Relaxed structures: TeAsI

In TeAsI, every I atom was replaced by Cl or Br. Each began in the structure of TeAsI, and the atoms and the lattice relaxed within its symmetry.

TeAsI (P3m1), relaxed in HSE06+D3 (VASP):
{"group": "P3m1", "cell": {"a": 4.023, "c": 6.796}, "sites": [["As", "1a", 0, 0, 0.0018], ["I", "1c", "2/3", "1/3", 0.7191], ["Te", "1b", "1/3", "2/3", 0.2262]]}

TeAsI (P3m1), relaxed in rev-vdW-DF2 (VASP):
{"group": "P3m1", "cell": {"a": 4.062, "c": 6.668}, "sites": [["As", "1a", 0, 0, 0.0028], ["I", "1c", "2/3", "1/3", 0.7073], ["Te", "1b", "1/3", "2/3", 0.237]]}

TeAsI (P3m1), relaxed in PBEsol+D3(BJ) (GPAW):
{"group": "P3m1", "cell": {"a": 3.96, "c": 6.335}, "sites": [["As", "1a", 0, 0, 0.0032], ["I", "1c", "2/3", "1/3", 0.6963], ["Te", "1b", "1/3", "2/3", 0.2476]]}

TeAsCl (P3m1), relaxed in rev-vdW-DF2 (VASP):
{"group": "P3m1", "cell": {"a": 3.912, "c": 6.059}, "sites": [["As", "1a", 0, 0, 0.9847], ["Cl", "1c", "2/3", "1/3", 0.7109], ["Te", "1b", "1/3", "2/3", 0.2515]]}

TeAsCl (P3m1), relaxed in PBEsol+D3(BJ) (GPAW):
{"group": "P3m1", "cell": {"a": 3.819, "c": 5.828}, "sites": [["As", "1a", 0, 0, 0.9842], ["Cl", "1c", "2/3", "1/3", 0.7036], ["Te", "1b", "1/3", "2/3", 0.2593]]}

TeAsBr (P3m1), relaxed in rev-vdW-DF2 (VASP):
{"group": "P3m1", "cell": {"a": 3.96, "c": 6.333}, "sites": [["As", "1a", 0, 0, 0.9929], ["Br", "1c", "2/3", "1/3", 0.7081], ["Te", "1b", "1/3", "2/3", 0.246]]}

TeAsBr (P3m1), relaxed in PBEsol+D3(BJ) (GPAW):
{"group": "P3m1", "cell": {"a": 3.866, "c": 6.064}, "sites": [["As", "1a", 0, 0, 0.9928], ["Br", "1c", "2/3", "1/3", 0.6993], ["Te", "1b", "1/3", "2/3", 0.255]]}

TeAsBr (P3m1), held on the lattice of TeAsI, relaxed in HSE06+D3 (VASP):
{"group": "P3m1", "cell": {"a": 4.022, "c": 6.802}, "sites": [["As", "1a", 0, 0, 0.9904], ["Br", "1c", "2/3", "1/3", 0.7399], ["Te", "1b", "1/3", "2/3", 0.2167]]}

TeAsBr (P3m1), held on the lattice of TeAsI, relaxed in rev-vdW-DF2 (VASP):
{"group": "P3m1", "cell": {"a": 4.062, "c": 6.668}, "sites": [["As", "1a", 0, 0, 0.9911], ["Br", "1c", "2/3", "1/3", 0.728], ["Te", "1b", "1/3", "2/3", 0.2281]]}

TeAsBr (P3m1), held on the lattice of TeAsI, relaxed in r2SCAN+D3(BJ) (VASP):
{"group": "P3m1", "cell": {"a": 4.041, "c": 6.76}, "sites": [["As", "1a", 0, 0, 0.9915], ["Br", "1c", "2/3", "1/3", 0.7342], ["Te", "1b", "1/3", "2/3", 0.2215]]}

TeAsBr (P3m1), held on the lattice of TeAsI, relaxed in PBEsol+D3(BJ) (GPAW):
{"group": "P3m1", "cell": {"a": 3.96, "c": 6.337}, "sites": [["As", "1a", 0, 0, 0.991], ["Br", "1c", "2/3", "1/3", 0.7169], ["Te", "1b", "1/3", "2/3", 0.2392]]}
